Relaxed structures: TaP

In TaP, every Ta atom was replaced by Nb, Mo or W. Each began in the structure of TaP, and the atoms and the lattice relaxed within its symmetry.

TaP (I41md), relaxed in BLYP (SIESTA):
{"group": "I4_1md", "cell": {"a": 3.378, "c": 11.646}, "sites": [["P", "4a", 0, 0, 0.8337], ["Ta", "4a", 0, 0, 0.2503]]}

MoP (I41md), relaxed in PBEsol (VASP):
{"group": "I4_1md", "cell": {"a": 3.194, "c": 11.124}, "sites": [["Mo", "4a", 0, 0, 0.2508], ["P", "4a", 0, 0, 0.8332]]}

WP (I41md), relaxed in PBEsol (VASP):
{"group": "I4_1md", "cell": {"a": 3.211, "c": 11.103}, "sites": [["P", "4a", 0, 0, 0.8332], ["W", "4a", 0, 0, 0.2507]]}

WP (I41md), relaxed in BLYP (SIESTA):
{"group": "I4_1md", "cell": {"a": 3.282, "c": 11.484}, "sites": [["P", "4a", 0, 0, 0.8334], ["W", "4a", 0, 0, 0.2506]]}

MoP (I41md), held on the lattice of TaP, relaxed in PBEsol (VASP):
{"group": "I4_1md", "cell": {"a": 3.311, "c": 11.29}, "sites": [["Mo", "4a", 0, 0, 0.2513], ["P", "4a", 0, 0, 0.8327]]}
